Relaxed structures: MgMnSe2

Hydrostatic pressure was applied to MgMnSe2. The atoms and the lattice relaxed at each pressure.

MgMnSe2 (P-4m2), at 0.5 GPa, spin-polarized, relaxed in PBE:
{"group": "P-4m2", "cell": {"a": 4.162, "c": 5.889}, "sites": [["Mg", "1a", 0, 0, 0], ["Mn", "1c", 0.5, 0.5, 0.5], ["Se", "2g", 0, 0.5, 0.7408]]}

MgMnSe2 (P-4m2), at 1 GPa, spin-polarized, relaxed in PBE:
{"group": "P-4m2", "cell": {"a": 4.147, "c": 5.87}, "sites": [["Mg", "1a", 0, 0, 0], ["Mn", "1c", 0.5, 0.5, 0.5], ["Se", "2g", 0, 0.5, 0.7408]]}

MgMnSe2 (P-4m2), at 1.5 GPa, spin-polarized, relaxed in PBE:
{"group": "P-4m2", "cell": {"a": 4.134, "c": 5.852}, "sites": [["Mg", "1a", 0, 0, 0], ["Mn", "1c", 0.5, 0.5, 0.5], ["Se", "2g", 0, 0.5, 0.7407]]}
